Relaxed structures: GaSe

In GaSe, every Se atom was replaced by S or Te. Each began in the structure of GaSe, and the atoms and the lattice relaxed within its symmetry.

GaTe (P63/mmc), held on the lattice of GaSe, relaxed in PBE+D3(BJ) (ABINIT):
{"group": "P6_3/mmc", "cell": {"a": 3.769, "c": 15.95}, "sites": [["Ga", "4f", "1/3", "2/3", 0.176], ["Te", "4f", "1/3", "2/3", 0.5891]]}
